Relaxed structures: AgSbTe2

In AgSbTe2, one Sb atom in 8 was replaced by Ge or Pb. All runs used one cell of 32 atoms, in which the atoms and the lattice relaxed.

AgSbTe2 (I41/amd), relaxed in r2SCAN (our DFT code) (doubtful: the k-mesh, or the interpolation on it, may be too coarse):
{"group": "I4_1/amd", "origin": 2, "cell": {"a": 8.66, "c": 12.129}, "sites": [["Ag", "8d", 0, 0, 0.5], ["Sb", "8c", 0, 0, 0], ["Te", "16h", 0, 0.0055, 0.2548]]}

AgSbTe2 (I41/amd), relaxed in PBEsol (our DFT code) (doubtful: the k-mesh, or the interpolation on it, may be too coarse):
{"group": "I4_1/amd", "origin": 2, "cell": {"a": 8.494, "c": 11.898}, "sites": [["Ag", "8d", 0, 0, 0.5], ["Sb", "8c", 0, 0, 0], ["Te", "16h", 0, 0.0116, 0.2568]]}

AgSbTe2 (I41/amd), relaxed in GAM (VASP) (doubtful: the k-mesh, or the interpolation on it, may be too coarse):
{"group": "I4_1/amd", "origin": 2, "cell": {"a": 9.039, "c": 12.523}, "sites": [["Ag", "8d", 0, 0, 0.5], ["Sb", "8c", 0, 0, 0], ["Te", "16h", 0, 0.0056, 0.7482]]}

AgSbTe2 (I41/amd), relaxed in r2SCAN+rVV10 (our DFT code) (doubtful: the k-mesh, or the interpolation on it, may be too coarse):
{"group": "I4_1/amd", "origin": 2, "cell": {"a": 8.596, "c": 12.039}, "sites": [["Ag", "8d", 0, 0, 0.5], ["Sb", "8c", 0, 0, 0], ["Te", "16h", 0, 0.0072, 0.2553]]}

AgSbTe2 (I41/amd), relaxed in LDA (CP2K) (doubtful: the k-mesh, or the interpolation on it, may be too coarse):
{"group": "I4_1/amd", "origin": 2, "cell": {"a": 8.468, "c": 11.877}, "sites": [["Ag", "8d", 0, 0, 0.5], ["Sb", "8c", 0, 0, 0], ["Te", "16h", 0, 0.0125, 0.2569]]}

Ge substituting for Sb in AgSbTe2 (I41/amd), 1 in 8, relaxed in r2SCAN (our DFT code) (doubtful: the k-mesh, or the interpolation on it, may be too coarse):
{"group": "P2/m", "cell": {"a": 8.601, "b": 8.621, "c": 12.088, "beta": 90.12}, "sites": [["Ag", "1b", 0, 0.5, 0], ["Ag", "1c", 0, 0, 0.5], ["Ag", "1e", 0.5, 0.5, 0], ["Ag", "1g", 0.5, 0, 0.5], ["Ag", "4o", 0.2511, 0.2502, 0.7501], ["Ge", "1a", 0, 0, 0], ["Sb", "1d", 0.5, 0, 0], ["Sb", "1f", 0, 0.5, 0.5], ["Sb", "1h", 0.5, 0.5, 0.5], ["Sb", "4o", 0.2476, 0.248, 0.2468], ["Te", "2m", 0.0067, 0, 0.7501], ["Te", "2m", 0.4942, 0, 0.7461], ["Te", "2n", 0.0068, 0.5, 0.7549], ["Te", "2n", 0.4938, 0.5, 0.7546], ["Te", "4o", 0.2457, 0.2517, 0.9962], ["Te", "4o", 0.2499, 0.2434, 0.5052]]}

Ge substituting for Sb in AgSbTe2 (I41/amd), 1 in 8, relaxed in PBEsol (our DFT code) (doubtful: the k-mesh, or the interpolation on it, may be too coarse):
{"group": "P2/m", "cell": {"a": 8.463, "b": 8.477, "c": 11.866, "beta": 90.1}, "sites": [["Ag", "1b", 0, 0.5, 0], ["Ag", "1c", 0, 0, 0.5], ["Ag", "1e", 0.5, 0.5, 0], ["Ag", "1g", 0.5, 0, 0.5], ["Ag", "4o", 0.2492, 0.2494, 0.7504], ["Ge", "1d", 0.5, 0, 0], ["Sb", "1a", 0, 0, 0], ["Sb", "1f", 0, 0.5, 0.5], ["Sb", "1h", 0.5, 0.5, 0.5], ["Sb", "4o", 0.2521, 0.2486, 0.2479], ["Te", "2m", 0.0106, 0, 0.7436], ["Te", "2m", 0.4888, 0, 0.7487], ["Te", "2n", 0.011, 0.5, 0.7566], ["Te", "2n", 0.4878, 0.5, 0.7572], ["Te", "4o", 0.25, 0.2385, 0.5071], ["Te", "4o", 0.2554, 0.2558, 0.994]]}

Ge substituting for Sb in AgSbTe2 (I41/amd), 1 in 8, relaxed in GAM (VASP) (doubtful: the k-mesh, or the interpolation on it, may be too coarse):
{"group": "P2/m", "cell": {"a": 8.996, "b": 8.985, "c": 12.532, "beta": 90.1}, "sites": [["Ag", "1a", 0, 0, 0], ["Ag", "1d", 0.5, 0, 0], ["Ag", "1f", 0, 0.5, 0.5], ["Ag", "1h", 0.5, 0.5, 0.5], ["Ag", "4o", 0.2547, 0.2521, 0.7553], ["Ge", "1c", 0, 0, 0.5], ["Sb", "1b", 0, 0.5, 0], ["Sb", "1e", 0.5, 0.5, 0], ["Sb", "1g", 0.5, 0, 0.5], ["Sb", "4o", 0.2467, 0.2465, 0.2585], ["Te", "2m", 0.005, 0, 0.251], ["Te", "2m", 0.496, 0, 0.2514], ["Te", "2n", 0.0055, 0.5, 0.253], ["Te", "2n", 0.4967, 0.5, 0.2511], ["Te", "4o", 0.2491, 0.2448, 0.4981], ["Te", "4o", 0.2504, 0.2548, 0.9943]]}

Ge substituting for Sb in AgSbTe2 (I41/amd), 1 in 8, relaxed in r2SCAN+rVV10 (our DFT code) (doubtful: the k-mesh, or the interpolation on it, may be too coarse):
{"group": "P2/m", "cell": {"a": 8.542, "b": 8.563, "c": 12.011, "beta": 90.11}, "sites": [["Ag", "1b", 0, 0.5, 0], ["Ag", "1c", 0, 0, 0.5], ["Ag", "1e", 0.5, 0.5, 0], ["Ag", "1g", 0.5, 0, 0.5], ["Ag", "4o", 0.2511, 0.2497, 0.7505], ["Ge", "1a", 0, 0, 0], ["Sb", "1d", 0.5, 0, 0], ["Sb", "1f", 0, 0.5, 0.5], ["Sb", "1h", 0.5, 0.5, 0.5], ["Sb", "4o", 0.2474, 0.2483, 0.2472], ["Te", "2m", 0.0083, 0, 0.7501], ["Te", "2m", 0.4931, 0, 0.7454], ["Te", "2n", 0.0087, 0.5, 0.7552], ["Te", "2n", 0.4927, 0.5, 0.7552], ["Te", "4o", 0.2452, 0.2529, 0.9958], ["Te", "4o", 0.2498, 0.242, 0.5057]]}

Ge substituting for Sb in AgSbTe2 (I41/amd), 1 in 8, relaxed in HSE06 (our DFT code) (doubtful: the k-mesh, or the interpolation on it, may be too coarse):
{"group": "P2/m", "cell": {"a": 8.543, "b": 8.632, "c": 12.061, "beta": 90.29}, "sites": [["Ag", "1b", 0, 0.5, 0], ["Ag", "1c", 0, 0, 0.5], ["Ag", "1e", 0.5, 0.5, 0], ["Ag", "1g", 0.5, 0, 0.5], ["Ag", "4o", 0.2519, 0.2503, 0.75], ["Ge", "1a", 0, 0, 0], ["Sb", "1d", 0.5, 0, 0], ["Sb", "1f", 0, 0.5, 0.5], ["Sb", "1h", 0.5, 0.5, 0.5], ["Sb", "4o", 0.2467, 0.2478, 0.247], ["Te", "2m", 0.0053, 0, 0.7505], ["Te", "2m", 0.497, 0, 0.7468], ["Te", "2n", 0.005, 0.5, 0.7544], ["Te", "2n", 0.4981, 0.5, 0.7537], ["Te", "4o", 0.2462, 0.2493, 0.9974], ["Te", "4o", 0.2501, 0.2466, 0.5038]]}

Ge substituting for Sb in AgSbTe2 (I41/amd), 1 in 8, relaxed in LDA (CP2K) (doubtful: the k-mesh, or the interpolation on it, may be too coarse):
{"group": "P2/m", "cell": {"a": 8.447, "b": 8.434, "c": 11.849, "beta": 90.15}, "sites": [["Ag", "1a", 0, 0, 0], ["Ag", "1d", 0.5, 0, 0], ["Ag", "1f", 0, 0.5, 0.5], ["Ag", "1h", 0.5, 0.5, 0.5], ["Ag", "4o", 0.2505, 0.2492, 0.7492], ["Ge", "1c", 0, 0, 0.5], ["Sb", "1b", 0, 0.5, 0], ["Sb", "1e", 0.5, 0.5, 0], ["Sb", "1g", 0.5, 0, 0.5], ["Sb", "4o", 0.2481, 0.2488, 0.2518], ["Te", "2m", 0.0121, 0, 0.7514], ["Te", "2m", 0.4885, 0, 0.7565], ["Te", "2n", 0.013, 0.5, 0.7427], ["Te", "2n", 0.4876, 0.5, 0.7434], ["Te", "4o", 0.2446, 0.2567, 0.5062], ["Te", "4o", 0.2501, 0.2376, 0.9927]]}

Pb substituting for Sb in AgSbTe2 (I41/amd), 1 in 8, relaxed in r2SCAN (our DFT code) (doubtful: the k-mesh, or the interpolation on it, may be too coarse):
{"group": "P2/m", "cell": {"a": 8.654, "b": 8.667, "c": 12.15, "beta": 90.36}, "sites": [["Ag", "1b", 0, 0.5, 0], ["Ag", "1c", 0, 0, 0.5], ["Ag", "1e", 0.5, 0.5, 0], ["Ag", "1g", 0.5, 0, 0.5], ["Ag", "4o", 0.2522, 0.249, 0.751], ["Pb", "1d", 0.5, 0, 0], ["Sb", "1a", 0, 0, 0], ["Sb", "1f", 0, 0.5, 0.5], ["Sb", "1h", 0.5, 0.5, 0.5], ["Sb", "4o", 0.2482, 0.2503, 0.2495], ["Te", "2m", 0.0068, 0, 0.7463], ["Te", "2m", 0.4955, 0, 0.7365], ["Te", "2n", 0.007, 0.5, 0.7514], ["Te", "2n", 0.4954, 0.5, 0.7543], ["Te", "4o", 0.2429, 0.2625, 0.9967], ["Te", "4o", 0.2478, 0.2458, 0.505]]}

Pb substituting for Sb in AgSbTe2 (I41/amd), 1 in 8, relaxed in PBEsol (our DFT code) (doubtful: the k-mesh, or the interpolation on it, may be too coarse):
{"group": "P2/m", "cell": {"a": 8.511, "b": 8.516, "c": 11.926, "beta": 90.29}, "sites": [["Ag", "1b", 0, 0.5, 0], ["Ag", "1c", 0, 0, 0.5], ["Ag", "1e", 0.5, 0.5, 0], ["Ag", "1g", 0.5, 0, 0.5], ["Ag", "4o", 0.2508, 0.2493, 0.7508], ["Pb", "1d", 0.5, 0, 0], ["Sb", "1a", 0, 0, 0], ["Sb", "1f", 0, 0.5, 0.5], ["Sb", "1h", 0.5, 0.5, 0.5], ["Sb", "4o", 0.2496, 0.2501, 0.2499], ["Te", "2m", 0.0103, 0, 0.7436], ["Te", "2m", 0.489, 0, 0.7361], ["Te", "2n", 0.0113, 0.5, 0.7538], ["Te", "2n", 0.489, 0.5, 0.7567], ["Te", "4o", 0.2445, 0.2666, 0.9938], ["Te", "4o", 0.248, 0.2405, 0.507]]}

Pb substituting for Sb in AgSbTe2 (I41/amd), 1 in 8, relaxed in GAM (VASP) (doubtful: the k-mesh, or the interpolation on it, may be too coarse):
{"group": "P2/m", "cell": {"a": 9.057, "b": 9.021, "c": 12.581, "beta": 90.47}, "sites": [["Ag", "1a", 0, 0, 0], ["Ag", "1d", 0.5, 0, 0], ["Ag", "1f", 0, 0.5, 0.5], ["Ag", "1h", 0.5, 0.5, 0.5], ["Ag", "4o", 0.2439, 0.2467, 0.7459], ["Pb", "1c", 0, 0, 0.5], ["Sb", "1b", 0, 0.5, 0], ["Sb", "1e", 0.5, 0.5, 0], ["Sb", "1g", 0.5, 0, 0.5], ["Sb", "4o", 0.2538, 0.2515, 0.2474], ["Te", "2m", 0.007, 0, 0.2347], ["Te", "2m", 0.4967, 0, 0.2491], ["Te", "2n", 0.0074, 0.5, 0.2503], ["Te", "2n", 0.4964, 0.5, 0.2462], ["Te", "4o", 0.253, 0.2572, 0.9987], ["Te", "4o", 0.2608, 0.2548, 0.4996]]}

Pb substituting for Sb in AgSbTe2 (I41/amd), 1 in 8, relaxed in r2SCAN+rVV10 (our DFT code) (doubtful: the k-mesh, or the interpolation on it, may be too coarse):
{"group": "P2/m", "cell": {"a": 8.598, "b": 8.605, "c": 12.073, "beta": 90.31}, "sites": [["Ag", "1b", 0, 0.5, 0], ["Ag", "1c", 0, 0, 0.5], ["Ag", "1e", 0.5, 0.5, 0], ["Ag", "1g", 0.5, 0, 0.5], ["Ag", "4o", 0.252, 0.2492, 0.7512], ["Pb", "1d", 0.5, 0, 0], ["Sb", "1a", 0, 0, 0], ["Sb", "1f", 0, 0.5, 0.5], ["Sb", "1h", 0.5, 0.5, 0.5], ["Sb", "4o", 0.2484, 0.2502, 0.2498], ["Te", "2m", 0.0077, 0, 0.7457], ["Te", "2m", 0.4938, 0, 0.7367], ["Te", "2n", 0.0085, 0.5, 0.7521], ["Te", "2n", 0.4942, 0.5, 0.7546], ["Te", "4o", 0.2436, 0.2634, 0.9961], ["Te", "4o", 0.248, 0.2442, 0.5056]]}

Pb substituting for Sb in AgSbTe2 (I41/amd), 1 in 8, relaxed in HSE06 (our DFT code) (doubtful: the k-mesh, or the interpolation on it, may be too coarse):
{"group": "P2/m", "cell": {"a": 8.687, "b": 8.59, "c": 12.127, "beta": 90.45}, "sites": [["Ag", "1a", 0, 0, 0], ["Ag", "1d", 0.5, 0, 0], ["Ag", "1f", 0, 0.5, 0.5], ["Ag", "1h", 0.5, 0.5, 0.5], ["Ag", "4o", 0.248, 0.249, 0.7487], ["Pb", "1c", 0, 0, 0.5], ["Sb", "1b", 0, 0.5, 0], ["Sb", "1e", 0.5, 0.5, 0], ["Sb", "1g", 0.5, 0, 0.5], ["Sb", "4o", 0.2516, 0.2502, 0.2501], ["Te", "2m", 0.002, 0, 0.763], ["Te", "2m", 0.4962, 0, 0.7524], ["Te", "2n", 0.0008, 0.5, 0.747], ["Te", "2n", 0.4962, 0.5, 0.7499], ["Te", "4o", 0.2522, 0.2488, 0.9954], ["Te", "4o", 0.2577, 0.2608, 0.5024]]}

Pb substituting for Sb in AgSbTe2 (I41/amd), 1 in 8, relaxed in LDA (CP2K) (doubtful: the k-mesh, or the interpolation on it, may be too coarse):
{"group": "P2/m", "cell": {"a": 8.488, "b": 8.468, "c": 11.907, "beta": 90.33}, "sites": [["Ag", "1a", 0, 0, 0], ["Ag", "1d", 0.5, 0, 0], ["Ag", "1f", 0, 0.5, 0.5], ["Ag", "1h", 0.5, 0.5, 0.5], ["Ag", "4o", 0.2495, 0.2493, 0.7496], ["Pb", "1c", 0, 0, 0.5], ["Sb", "1b", 0, 0.5, 0], ["Sb", "1e", 0.5, 0.5, 0], ["Sb", "1g", 0.5, 0, 0.5], ["Sb", "4o", 0.25, 0.2501, 0.2502], ["Te", "2m", 0.0121, 0, 0.7618], ["Te", "2m", 0.4888, 0, 0.7564], ["Te", "2n", 0.0122, 0.5, 0.7432], ["Te", "2n", 0.4875, 0.5, 0.7457], ["Te", "4o", 0.2516, 0.2391, 0.9929], ["Te", "4o", 0.2536, 0.2656, 0.5065]]}
